Relaxed structures: ZnO

The amount of H in ZnO was varied, by putting it in place of one O atom in cells of 32, 16 and 8 atoms. In each cell the atoms and the lattice relaxed.

ZnO (F-43m), relaxed in SG4 (VASP):
{"group": "F-43m", "cell": {"a": 4.564}, "sites": [["O", "4c", 0.25, 0.25, 0.25], ["Zn", "4a", 0, 0, 0]]}

ZnO (F-43m), relaxed in LDA (ABINIT):
{"group": "F-43m", "cell": {"a": 4.486}, "sites": [["O", "4c", 0.25, 0.25, 0.25], ["Zn", "4a", 0, 0, 0]]}

ZnO (F-43m), relaxed in HSE06 (VASP):
{"group": "F-43m", "cell": {"a": 4.582}, "sites": [["O", "4c", 0.25, 0.25, 0.25], ["Zn", "4a", 0, 0, 0]]}

H substituting for O in ZnO (F-43m), 6.25% H, relaxed in r2SCAN (VASP):
{"group": "I-43m", "cell": {"a": 9.14}, "sites": [["H", "2a", 0, 0, 0], ["O", "6b", 0, 0, 0.5], ["O", "24g", 0.0008, 0.2478, 0.7522], ["Zn", "8c", 0.1277, 0.1277, 0.1277], ["Zn", "24g", 0.1232, 0.3745, 0.3745]]}

H substituting for O in ZnO (F-43m), 6.25% H, relaxed in PBEsol (GPAW):
{"group": "I-43m", "cell": {"a": 9.111}, "sites": [["H", "2a", 0, 0, 0], ["O", "6b", 0, 0, 0.5], ["O", "24g", 0.0007, 0.2477, 0.7523], ["Zn", "8c", 0.1269, 0.1269, 0.1269], ["Zn", "24g", 0.1232, 0.3744, 0.3744]]}

H substituting for O in ZnO (F-43m), 6.25% H, relaxed in SG4 (VASP):
{"group": "I-43m", "cell": {"a": 9.133}, "sites": [["H", "2a", 0, 0, 0], ["O", "6b", 0, 0, 0.5], ["O", "24g", 0.0008, 0.2475, 0.7525], ["Zn", "8c", 0.1265, 0.1265, 0.1265], ["Zn", "24g", 0.1232, 0.3743, 0.3743]]}

H substituting for O in ZnO (F-43m), 6.25% H, relaxed in HSE06 (VASP):
{"group": "I-43m", "cell": {"a": 9.193}, "sites": [["H", "2a", 0, 0, 0], ["O", "6b", 0, 0, 0.5], ["O", "24g", 0.0006, 0.2483, 0.7517], ["Zn", "8c", 0.1298, 0.1298, 0.1298], ["Zn", "24g", 0.1237, 0.375, 0.375]]}

H substituting for O in ZnO (F-43m), 6.25% H, relaxed in WC (SIESTA):
{"group": "I-43m", "cell": {"a": 9.083}, "sites": [["H", "2a", 0, 0, 0], ["O", "6b", 0, 0, 0.5], ["O", "24g", 0.0012, 0.2473, 0.7527], ["Zn", "8c", 0.126, 0.126, 0.126], ["Zn", "24g", 0.1224, 0.3739, 0.3739]]}

H substituting for O in ZnO (F-43m), 12.5% H, relaxed in r2SCAN (VASP):
{"group": "F-43m", "cell": {"a": 9.155}, "sites": [["H", "4d", 0.25, 0.25, 0.75], ["O", "4c", 0.25, 0.25, 0.25], ["O", "24f", 0, 0, 0.2504], ["Zn", "16e", 0.1226, 0.1226, 0.6226], ["Zn", "16e", 0.1258, 0.1258, 0.1258]]}

H substituting for O in ZnO (F-43m), 12.5% H, relaxed in PBEsol (GPAW):
{"group": "F-43m", "cell": {"a": 9.123}, "sites": [["H", "4d", 0.25, 0.25, 0.75], ["O", "4c", 0.25, 0.25, 0.25], ["O", "24f", 0, 0, 0.2503], ["Zn", "16e", 0.123, 0.123, 0.623], ["Zn", "16e", 0.1258, 0.1258, 0.1258]]}

H substituting for O in ZnO (F-43m), 12.5% H, relaxed in SG4 (VASP):
{"group": "F-43m", "cell": {"a": 9.144}, "sites": [["H", "4d", 0.25, 0.25, 0.75], ["O", "4c", 0.25, 0.25, 0.25], ["O", "24f", 0, 0, 0.2504], ["Zn", "16e", 0.1232, 0.1232, 0.6232], ["Zn", "16e", 0.1258, 0.1258, 0.1258]]}

H substituting for O in ZnO (F-43m), 12.5% H, relaxed in HSE06 (VASP):
{"group": "F-43m", "cell": {"a": 9.211}, "sites": [["H", "4d", 0.25, 0.25, 0.75], ["O", "4c", 0.25, 0.25, 0.25], ["O", "24f", 0, 0, 0.2502], ["Zn", "16e", 0.1213, 0.1213, 0.6213], ["Zn", "16e", 0.1259, 0.1259, 0.1259]]}

H substituting for O in ZnO (F-43m), 12.5% H, relaxed in WC (SIESTA):
{"group": "F-43m", "cell": {"a": 9.096}, "sites": [["H", "4d", 0.25, 0.25, 0.75], ["O", "4c", 0.25, 0.25, 0.25], ["O", "24f", 0, 0, 0.2502], ["Zn", "16e", 0.1235, 0.1235, 0.6235], ["Zn", "16e", 0.1259, 0.1259, 0.1259]]}

H substituting for O in ZnO (F-43m), 25% H, relaxed in r2SCAN (VASP):
{"group": "P-43m", "cell": {"a": 4.551}, "sites": [["H", "1b", 0.5, 0.5, 0.5], ["O", "3d", 0, 0, 0.5], ["Zn", "4e", 0.2536, 0.2536, 0.7464]]}

H substituting for O in ZnO (F-43m), 25% H, relaxed in PBEsol (GPAW):
{"group": "P-43m", "cell": {"a": 4.528}, "sites": [["H", "1b", 0.5, 0.5, 0.5], ["O", "3d", 0, 0, 0.5], ["Zn", "4e", 0.255, 0.255, 0.745]]}

H substituting for O in ZnO (F-43m), 25% H, relaxed in SG4 (VASP):
{"group": "P-43m", "cell": {"a": 4.534}, "sites": [["H", "1b", 0.5, 0.5, 0.5], ["O", "3d", 0, 0, 0.5], ["Zn", "4e", 0.2558, 0.2558, 0.7442]]}

H substituting for O in ZnO (F-43m), 25% H, relaxed in LDA (ABINIT):
{"group": "P-43m", "cell": {"a": 4.464}, "sites": [["H", "1b", 0.5, 0.5, 0.5], ["O", "3d", 0, 0, 0.5], ["Zn", "4e", 0.2554, 0.2554, 0.7446]]}

H substituting for O in ZnO (F-43m), 25% H, relaxed in HSE06 (VASP):
{"group": "P-43m", "cell": {"a": 4.599}, "sites": [["H", "1b", 0.5, 0.5, 0.5], ["O", "3d", 0, 0, 0.5], ["Zn", "4e", 0.2485, 0.2485, 0.7515]]}

H substituting for O in ZnO (F-43m), 25% H, relaxed in WC (SIESTA):
{"group": "P-43m", "cell": {"a": 4.506}, "sites": [["H", "1b", 0.5, 0.5, 0.5], ["O", "3d", 0, 0, 0.5], ["Zn", "4e", 0.2563, 0.2563, 0.7437]]}
